Relaxed structures: AgSn2Sb

In AgSn2Sb, one Sn atom in 14 was replaced by Ge, Pb or Bi. All runs used one cell of 28 atoms, in which the atoms and the lattice relaxed.

AgSn2Sb (R-3m), relaxed in PBEsol:
{"group": "R-3m", "cell": {"a": 4.237, "c": 19.546}, "sites": [["Ag", "3a", 0, 0, 0], ["Sb", "3b", 0, 0, 0.5], ["Sn", "6c", 0, 0, 0.2596]]}

AgSn2Sb (R-3m), relaxed in HISS:
{"group": "R-3m", "cell": {"a": 4.18, "c": 20.707}, "sites": [["Ag", "3a", 0, 0, 0], ["Sb", "3b", 0, 0, 0.5], ["Sn", "6c", 0, 0, 0.2543]]}

Ge substituting for Sn in AgSn2Sb (R-3m), 1 in 14, relaxed in r2SCAN:
{"group": "R3", "cell": {"a": 11.066, "c": 20.398}, "sites": [["Ag", "3a", 0, 0, 0.0035], ["Ag", "9b", 0.0563, 0.8268, 0.6696], ["Ag", "9b", 0.185, 0.4764, 0.9942], ["Ge", "3a", 0, 0, 0.2323], ["Sb", "3a", 0, 0, 0.504], ["Sb", "9b", 0.0364, 0.8083, 0.1624], ["Sb", "9b", 0.1415, 0.4294, 0.508], ["Sn", "3a", 0, 0, 0.754], ["Sn", "9b", 0.0468, 0.8007, 0.9304], ["Sn", "9b", 0.061, 0.8095, 0.4137], ["Sn", "9b", 0.1068, 0.4195, 0.7343], ["Sn", "9b", 0.1479, 0.4119, 0.2562]]}

Ge substituting for Sn in AgSn2Sb (R-3m), 1 in 14, relaxed in PBEsol:
{"group": "R3", "cell": {"a": 10.776, "c": 20.627}, "sites": [["Ag", "3a", 0, 0, 0.0035], ["Ag", "9b", 0.058, 0.865, 0.6699], ["Ag", "9b", 0.1788, 0.0485, 0.3259], ["Ge", "3a", 0, 0, 0.2259], ["Sb", "3a", 0, 0, 0.5028], ["Sb", "9b", 0.0201, 0.7978, 0.1541], ["Sb", "9b", 0.1278, 0.4288, 0.5146], ["Sn", "3a", 0, 0, 0.7706], ["Sn", "9b", 0.025, 0.7773, 0.9382], ["Sn", "9b", 0.0698, 0.5887, 0.0799], ["Sn", "9b", 0.0979, 0.4174, 0.7283], ["Sn", "9b", 0.1528, 0.3922, 0.2548]]}

Ge substituting for Sn in AgSn2Sb (R-3m), 1 in 14, relaxed in HSE06:
{"group": "R3", "cell": {"a": 10.95, "c": 20.692}, "sites": [["Ag", "3a", 0, 0, 0.0028], ["Ag", "9b", 0.0565, 0.8619, 0.6704], ["Ag", "9b", 0.179, 0.0471, 0.3259], ["Ge", "3a", 0, 0, 0.2242], ["Sb", "3a", 0, 0, 0.5024], ["Sb", "9b", 0.0271, 0.8031, 0.1547], ["Sb", "9b", 0.1335, 0.4294, 0.515], ["Sn", "3a", 0, 0, 0.7718], ["Sn", "9b", 0.0269, 0.7766, 0.9364], ["Sn", "9b", 0.0699, 0.5869, 0.0819], ["Sn", "9b", 0.097, 0.4158, 0.73], ["Sn", "9b", 0.1546, 0.3964, 0.252]]}

Pb substituting for Sn in AgSn2Sb (R-3m), 1 in 14, relaxed in r2SCAN:
{"group": "R3", "cell": {"a": 11.268, "c": 20.131}, "sites": [["Ag", "3a", 0, 0, 0.0014], ["Ag", "9b", 0.0525, 0.2496, 0.6644], ["Ag", "9b", 0.1394, 0.7109, 0.0003], ["Pb", "3a", 0, 0, 0.7393], ["Sb", "3a", 0, 0, 0.4988], ["Sb", "9b", 0.0458, 0.2369, 0.1686], ["Sb", "9b", 0.1396, 0.7196, 0.5008], ["Sn", "3a", 0, 0, 0.259], ["Sn", "9b", 0.042, 0.2369, 0.4087], ["Sn", "9b", 0.0538, 0.2357, 0.922], ["Sn", "9b", 0.1422, 0.7132, 0.7442], ["Sn", "9b", 0.1472, 0.7154, 0.258]]}

Pb substituting for Sn in AgSn2Sb (R-3m), 1 in 14, relaxed in PBEsol:
{"group": "R3", "cell": {"a": 11.242, "c": 19.553}, "sites": [["Ag", "3a", 0, 0, 0.0032], ["Ag", "9b", 0.0552, 0.2497, 0.6639], ["Ag", "9b", 0.1385, 0.7088, 0.9999], ["Pb", "3a", 0, 0, 0.7387], ["Sb", "3a", 0, 0, 0.4967], ["Sb", "9b", 0.0443, 0.2361, 0.1688], ["Sb", "9b", 0.1397, 0.7215, 0.5012], ["Sn", "3a", 0, 0, 0.261], ["Sn", "9b", 0.0413, 0.2384, 0.4056], ["Sn", "9b", 0.055, 0.2352, 0.9251], ["Sn", "9b", 0.1403, 0.7116, 0.7424], ["Sn", "9b", 0.1505, 0.7181, 0.2599]]}

Bi substituting for Sn in AgSn2Sb (R-3m), 1 in 14, relaxed in r2SCAN:
{"group": "R3", "cell": {"a": 11.211, "c": 20.333}, "sites": [["Ag", "3a", 0, 0, 0.9995], ["Ag", "9b", 0.0456, 0.8081, 0.6665], ["Ag", "9b", 0.1363, 0.4192, 0.0018], ["Bi", "3a", 0, 0, 0.2612], ["Sb", "3a", 0, 0, 0.4997], ["Sb", "9b", 0.0514, 0.8087, 0.1653], ["Sb", "9b", 0.1433, 0.43, 0.4997], ["Sn", "3a", 0, 0, 0.7425], ["Sn", "9b", 0.0471, 0.8087, 0.9231], ["Sn", "9b", 0.0501, 0.8129, 0.4087], ["Sn", "9b", 0.1421, 0.4303, 0.2565], ["Sn", "9b", 0.1475, 0.4287, 0.7441]]}

Bi substituting for Sn in AgSn2Sb (R-3m), 1 in 14, relaxed in PBEsol:
{"group": "R3", "cell": {"a": 11.186, "c": 19.77}, "sites": [["Ag", "3a", 0, 0, 0.0017], ["Ag", "9b", 0.0534, 0.2478, 0.6644], ["Ag", "9b", 0.1404, 0.7102, 0], ["Bi", "3a", 0, 0, 0.7388], ["Sb", "3a", 0, 0, 0.4983], ["Sb", "9b", 0.0452, 0.2359, 0.1671], ["Sb", "9b", 0.1416, 0.7197, 0.5017], ["Sn", "3a", 0, 0, 0.2598], ["Sn", "9b", 0.0441, 0.2383, 0.407], ["Sn", "9b", 0.0537, 0.2378, 0.9254], ["Sn", "9b", 0.1404, 0.7122, 0.7419], ["Sn", "9b", 0.1494, 0.719, 0.2596]]}

Bi substituting for Sn in AgSn2Sb (R-3m), 1 in 14, relaxed in HISS:
{"group": "R3", "cell": {"a": 11.041, "c": 20.91}, "sites": [["Ag", "3a", 0, 0, 0.0008], ["Ag", "9b", 0.0514, 0.8103, 0.666], ["Ag", "9b", 0.1248, 0.4153, 0.0016], ["Bi", "3a", 0, 0, 0.2648], ["Sb", "3a", 0, 0, 0.4946], ["Sb", "9b", 0.0504, 0.8099, 0.1679], ["Sb", "9b", 0.1434, 0.4271, 0.4989], ["Sn", "3a", 0, 0, 0.746], ["Sn", "9b", 0.0413, 0.8034, 0.4088], ["Sn", "9b", 0.051, 0.8143, 0.9199], ["Sn", "9b", 0.1491, 0.4322, 0.7496], ["Sn", "9b", 0.1502, 0.4383, 0.2519]]}

Bi substituting for Sn in AgSn2Sb (R-3m), 1 in 14, relaxed in HSE06:
{"group": "R3", "cell": {"a": 11.138, "c": 20.624}, "sites": [["Ag", "3a", 0, 0, 0.9996], ["Ag", "9b", 0.047, 0.8076, 0.6663], ["Ag", "9b", 0.131, 0.4171, 0.0019], ["Bi", "3a", 0, 0, 0.2629], ["Sb", "3a", 0, 0, 0.4981], ["Sb", "9b", 0.0517, 0.81, 0.1667], ["Sb", "9b", 0.1437, 0.4288, 0.499], ["Sn", "3a", 0, 0, 0.7436], ["Sn", "9b", 0.0457, 0.8096, 0.4091], ["Sn", "9b", 0.0493, 0.8112, 0.9211], ["Sn", "9b", 0.1446, 0.4338, 0.2544], ["Sn", "9b", 0.1492, 0.4303, 0.7468]]}
